Relaxed structures: Rb2UO4

One point defect at a time was put into Rb2UO4: Rb vacancy; U vacancy; Rb interstitial. The perfect cell has 35 atoms. In each cell the atoms and the lattice relaxed.

Rb2UO4 (I4/mmm), relaxed in PBEsol (VASP):
{"group": "I4/mmm", "cell": {"a": 4.331, "c": 13.904}, "sites": [["O", "4c", 0, 0.5, 0], ["O", "4e", 0, 0, 0.1395], ["Rb", "4e", 0, 0, 0.3465], ["U", "2a", 0, 0, 0]]}

A neutral Rb vacancy in Rb2UO4 (I4/mmm), 35-atom cell, spin-polarized, relaxed in PBEsol (VASP):
{"group": "I4", "cell": {"a": 9.656, "c": 13.887}, "sites": [["O", "2a", 0, 0, 0.0583], ["O", "2a", 0, 0, 0.3348], ["O", "4b", 0, 0.5, 0.2044], ["O", "8c", 0.0984, 0.799, 0.1998], ["O", "8c", 0.0999, 0.296, 0.8385], ["O", "8c", 0.1013, 0.3129, 0.5613], ["O", "8c", 0.1036, 0.7947, 0.6997], ["Rb", "2a", 0, 0, 0.8508], ["Rb", "8c", 0.0973, 0.293, 0.3568], ["Rb", "8c", 0.1046, 0.3013, 0.0456], ["U", "2a", 0, 0, 0.1975], ["U", "8c", 0.0989, 0.2995, 0.6992]]}

A neutral U vacancy in Rb2UO4 (I4/mmm), 35-atom cell, spin-polarized, relaxed in PBEsol (VASP):
{"group": "I4/m", "cell": {"a": 9.831, "c": 13.882}, "sites": [["O", "4c", 0, 0.5, 0], ["O", "4e", 0, 0, 0.173], ["O", "8h", 0.0941, 0.2016, 0.5], ["O", "8h", 0.1179, 0.2288, 0], ["O", "16i", 0.0915, 0.7051, 0.3602], ["Rb", "4e", 0, 0, 0.3529], ["Rb", "16i", 0.091, 0.7224, 0.1461], ["U", "8h", 0.0921, 0.7014, 0.5]]}

A neutral Rb interstitial in Rb2UO4 (I4/mmm), 35-atom cell, spin-polarized, relaxed in PBEsol (VASP):
{"group": "I-4", "cell": {"a": 9.787, "c": 13.97}, "sites": [["O", "4e", 0, 0, 0.1397], ["O", "4f", 0, 0.5, 0.0302], ["O", "8g", 0.0883, 0.3184, 0.6299], ["O", "8g", 0.0924, 0.7956, 0.0053], ["O", "8g", 0.1045, 0.8001, 0.4942], ["O", "8g", 0.1046, 0.2838, 0.3513], ["Rb", "2c", 0, 0.5, 0.25], ["Rb", "4e", 0, 0, 0.3501], ["Rb", "8g", 0.1004, 0.3036, 0.8493], ["Rb", "8g", 0.1299, 0.2577, 0.1454], ["U", "2a", 0, 0, 0], ["U", "8g", 0.0959, 0.3019, 0.4909]]}
